Relaxed structures: OsOI2

In OsOI2, every Os atom was replaced by Ru or Ir. Each began in the structure of OsOI2, and the atoms and the lattice relaxed within its symmetry.

OsOI2 (Immm), relaxed in vdW-DF3-opt2 (Quantum ESPRESSO):
{"group": "Immm", "cell": {"a": 3.761, "b": 4.063, "c": 12.809}, "sites": [["I", "4j", 0, 0.5, 0.1424], ["O", "2b", 0, 0.5, 0.5], ["Os", "2a", 0, 0, 0]]}

OsOI2 (Immm), relaxed in LDA (VASP):
{"group": "Immm", "cell": {"a": 3.735, "b": 4.031, "c": 12.256}, "sites": [["I", "4j", 0, 0.5, 0.1458], ["O", "2b", 0, 0.5, 0.5], ["Os", "2a", 0, 0, 0]]}

OsOI2 (Immm), relaxed in r2SCAN+rVV10 (VASP):
{"group": "Immm", "cell": {"a": 3.76, "b": 4.033, "c": 12.991}, "sites": [["I", "4j", 0, 0.5, 0.1406], ["O", "2b", 0, 0.5, 0.5], ["Os", "2a", 0, 0, 0]]}

OsOI2 (Immm), relaxed in optB88-vdW (CP2K):
{"group": "Immm", "cell": {"a": 3.761, "b": 4.097, "c": 13.294}, "sites": [["I", "4j", 0, 0.5, 0.1399], ["O", "2b", 0, 0.5, 0.5], ["Os", "2a", 0, 0, 0]]}

RuOI2 (Immm), relaxed in r2SCAN+D3(BJ) (our DFT code):
{"group": "Immm", "cell": {"a": 3.72, "b": 3.997, "c": 13.141}, "sites": [["I", "4j", 0, 0.5, 0.1404], ["O", "2b", 0, 0.5, 0.5], ["Ru", "2a", 0, 0, 0]]}

RuOI2 (Immm), relaxed in rVV10 (our DFT code):
{"group": "Immm", "cell": {"a": 3.765, "b": 4.087, "c": 12.962}, "sites": [["I", "4j", 0, 0.5, 0.1445], ["O", "2b", 0, 0.5, 0.5], ["Ru", "2a", 0, 0, 0]]}

RuOI2 (Immm), relaxed in vdW-DF3-opt2 (Quantum ESPRESSO):
{"group": "Immm", "cell": {"a": 3.734, "b": 4.03, "c": 12.82}, "sites": [["I", "4j", 0, 0.5, 0.1434], ["O", "2b", 0, 0.5, 0.5], ["Ru", "2a", 0, 0, 0]]}

RuOI2 (Immm), relaxed in r2SCAN+rVV10 (VASP):
{"group": "Immm", "cell": {"a": 3.727, "b": 3.999, "c": 13.06}, "sites": [["I", "4j", 0, 0.5, 0.1413], ["O", "2b", 0, 0.5, 0.5], ["Ru", "2a", 0, 0, 0]]}

RuOI2 (Immm), relaxed in HSE06+D3(BJ) (our DFT code):
{"group": "Immm", "cell": {"a": 3.671, "b": 3.962, "c": 12.625}, "sites": [["I", "4j", 0, 0.5, 0.144], ["O", "2b", 0, 0.5, 0.5], ["Ru", "2a", 0, 0, 0]]}

RuOI2 (Immm), relaxed in optB88-vdW (CP2K):
{"group": "Immm", "cell": {"a": 3.753, "b": 4.071, "c": 13.293}, "sites": [["I", "4j", 0, 0.5, 0.1415], ["O", "2b", 0, 0.5, 0.5], ["Ru", "2a", 0, 0, 0]]}

IrOI2 (Immm), relaxed in r2SCAN+D3(BJ) (our DFT code):
{"group": "Immm", "cell": {"a": 3.795, "b": 3.999, "c": 12.952}, "sites": [["I", "4j", 0, 0.5, 0.1413], ["Ir", "2a", 0, 0, 0], ["O", "2b", 0, 0.5, 0.5]]}

IrOI2 (Immm), relaxed in rVV10 (our DFT code):
{"group": "Immm", "cell": {"a": 3.808, "b": 4.127, "c": 12.871}, "sites": [["I", "4j", 0, 0.5, 0.1465], ["Ir", "2a", 0, 0, 0], ["O", "2b", 0, 0.5, 0.5]]}

IrOI2 (Immm), relaxed in vdW-DF3-opt2 (Quantum ESPRESSO):
{"group": "Immm", "cell": {"a": 3.789, "b": 4.059, "c": 12.725}, "sites": [["I", "4j", 0, 0.5, 0.1452], ["Ir", "2a", 0, 0, 0], ["O", "2b", 0, 0.5, 0.5]]}

IrOI2 (Immm), relaxed in LDA (VASP):
{"group": "Immm", "cell": {"a": 3.755, "b": 4.025, "c": 12.187}, "sites": [["I", "4j", 0, 0.5, 0.1483], ["Ir", "2a", 0, 0, 0], ["O", "2b", 0, 0.5, 0.5]]}

IrOI2 (Immm), relaxed in HSE06+D3(BJ) (our DFT code):
{"group": "Immm", "cell": {"a": 3.795, "b": 3.947, "c": 12.316}, "sites": [["I", "4j", 0, 0.5, 0.1446], ["Ir", "2a", 0, 0, 0], ["O", "2b", 0, 0.5, 0.5]]}

IrOI2 (Immm), relaxed in optB88-vdW (CP2K):
{"group": "Immm", "cell": {"a": 3.778, "b": 4.111, "c": 13.176}, "sites": [["I", "4j", 0, 0.5, 0.1438], ["Ir", "2a", 0, 0, 0], ["O", "2b", 0, 0.5, 0.5]]}
